Relaxed structures: Mg2ZnO3

One point defect at a time was put into strained Mg2ZnO3: O vacancy (next to 3 Mg and 3 Zn); O vacancy (next to 6 Mg). The perfect cell has 24 atoms. Its lattice was held, and the atoms relaxed.

A neutral O vacancy (next to 3 Mg and 3 Zn) in Mg2ZnO3 (P-3m1), under +1.2% of biaxial strain in the (0001) plane ({111} on the underlying cubic axes), 24-atom cell, relaxed in LDA (VASP):
{"group": "P3m1", "cell": {"a": 5.997, "c": 7.174}, "sites": [["Mg", "1b", "1/3", "2/3", 0.1639], ["Mg", "1c", "2/3", "1/3", 0.8277], ["Mg", "3d", 0.1614, 0.3228, 0.8374], ["Mg", "3d", 0.3376, 0.1688, 0.1702], ["O", "1a", 0, 0, 0.0009], ["O", "1c", "2/3", "1/3", 0.3324], ["O", "3d", 0.0019, 0.5009, 0.9943], ["O", "3d", 0.1656, 0.3312, 0.3222], ["O", "3d", 0.3304, 0.1652, 0.6704], ["Zn", "1a", 0, 0, 0.4952], ["Zn", "3d", 0.0249, 0.5124, 0.5084]]}
